Crystal record: LaCu2AlO4 (C2/m)

The starting structure is that of LaCuO2 (R-3m), with half of the La replaced by Al in one ordered arrangement.

Method
The geometry is from PBEsol (VASP, 520 eV cutoff) under symmetry constraints. Values from the machine-learned potential SevenNet-l3i5+D3(BJ) follow a separate relaxation.

Computing times, on virtual CPUs of a shared server
Method | k-points | One run
PBEsol (VASP) | 8×8×4 | 4.8 min on 2 CPUs
SevenNet-l3i5+D3(BJ) | n/a | under 1 s on 1 CPU
One run is the wall time to compute the 8-atom cell from scratch, at fixed geometry with those k-points, plus any analysis of its bands, orbitals and charges, which differs between methods.

A machine-learned potential finds that this structure, once disturbed, distorts and gains at least 73 meV per atom.

Structure
Monoclinic, C2/m (No. 12), with a = 11.326 Å, b = 3.286 Å, c = 5.935 Å, β = 98.2°
O 4i (0.4112, 0, 0.241), 4i (0.0871, 0, 0.153)
Al 2b (0, 1/2, 0)
Cu 4i (0.2487, 0, 0.185)
La 2c (0, 0, 1/2)

La has 6 O at 2.37 to 2.41 Å; Al has 6 O at 1.86 to 2.06 Å.

Properties
Property | PBEsol | SevenNet-l3i5+D3(BJ)
Band gap (eV) | 1.47 | n/a
Formation energy (eV/atom) | −2.070 | −2.028
Volume per atom (Å³) | 13.66 | 13.60
Bulk modulus (GPa) | n/a | 118
Harmonic-mean electron mass (m_e) | 0.527 | n/a

In PBEsol the gap is indirect; the valence edge is mainly Cu d.

Stability
At 0 K, SevenNet-l3i5+D3(BJ) finds it unstable, with imaginary vibration in a supercell of 64 atoms (down to 45i cm⁻¹).